Relaxed structures: Mg2HfZrRh2Ga2

In Mg2HfZrRh2Ga2, every Rh atom was replaced by Co or Ir. Each began in the structure of Mg2HfZrRh2Ga2, and the atoms and the lattice relaxed within its symmetry.

Mg2HfZrRh2Ga2 (P-4m2), relaxed in PBEsol (GPAW):
{"group": "P-4m2", "cell": {"a": 4.539, "c": 6.564}, "sites": [["Ga", "2g", 0, 0.5, 0.7518], ["Hf", "1b", 0.5, 0.5, 0], ["Mg", "1a", 0, 0, 0], ["Mg", "1d", 0, 0, 0.5], ["Rh", "2g", 0, 0.5, 0.2454], ["Zr", "1c", 0.5, 0.5, 0.5]]}

Mg2HfZrRh2Ga2 (P-4m2), relaxed in GAM (VASP):
{"group": "P-4m2", "cell": {"a": 4.577, "c": 6.697}, "sites": [["Ga", "2g", 0, 0.5, 0.7526], ["Hf", "1b", 0.5, 0.5, 0], ["Mg", "1a", 0, 0, 0], ["Mg", "1d", 0, 0, 0.5], ["Rh", "2g", 0, 0.5, 0.2453], ["Zr", "1c", 0.5, 0.5, 0.5]]}

Mg2HfZrIr2Ga2 (P-4m2), unstable to distortion according to a learned potential, relaxed in PBEsol (GPAW):
{"group": "P-4m2", "cell": {"a": 4.483, "c": 6.687}, "sites": [["Ga", "2g", 0, 0.5, 0.7518], ["Hf", "1b", 0.5, 0.5, 0], ["Ir", "2g", 0, 0.5, 0.2461], ["Mg", "1a", 0, 0, 0], ["Mg", "1d", 0, 0, 0.5], ["Zr", "1c", 0.5, 0.5, 0.5]]}

Mg2HfZrIr2Ga2 (P-4m2), unstable to distortion according to a learned potential, relaxed in GAM (VASP):
{"group": "P-4m2", "cell": {"a": 4.524, "c": 6.781}, "sites": [["Ga", "2g", 0, 0.5, 0.7529], ["Hf", "1b", 0.5, 0.5, 0], ["Ir", "2g", 0, 0.5, 0.2455], ["Mg", "1a", 0, 0, 0], ["Mg", "1d", 0, 0, 0.5], ["Zr", "1c", 0.5, 0.5, 0.5]]}

Mg2HfZrCo2Ga2 (P-4m2), held on the lattice of Mg2HfZrRh2Ga2, spin-polarized, relaxed in r2SCAN (VASP):
{"group": "P-4m2", "cell": {"a": 4.551, "c": 6.58}, "sites": [["Co", "2g", 0, 0.5, 0.2438], ["Ga", "2g", 0, 0.5, 0.7548], ["Hf", "1b", 0.5, 0.5, 0], ["Mg", "1a", 0, 0, 0], ["Mg", "1d", 0, 0, 0.5], ["Zr", "1c", 0.5, 0.5, 0.5]]}

Mg2HfZrCo2Ga2 (P-4m2), held on the lattice of Mg2HfZrRh2Ga2, spin-polarized, relaxed in PBEsol (GPAW):
{"group": "P-4m2", "cell": {"a": 4.539, "c": 6.563}, "sites": [["Co", "2g", 0, 0.5, 0.2442], ["Ga", "2g", 0, 0.5, 0.7529], ["Hf", "1b", 0.5, 0.5, 0], ["Mg", "1a", 0, 0, 0], ["Mg", "1d", 0, 0, 0.5], ["Zr", "1c", 0.5, 0.5, 0.5]]}

Mg2HfZrCo2Ga2 (P-4m2), held on the lattice of Mg2HfZrRh2Ga2, spin-polarized, relaxed in GAM (VASP):
{"group": "P-4m2", "cell": {"a": 4.578, "c": 6.693}, "sites": [["Co", "2g", 0, 0.5, 0.2451], ["Ga", "2g", 0, 0.5, 0.7533], ["Hf", "1b", 0.5, 0.5, 0], ["Mg", "1a", 0, 0, 0], ["Mg", "1d", 0, 0, 0.5], ["Zr", "1c", 0.5, 0.5, 0.5]]}
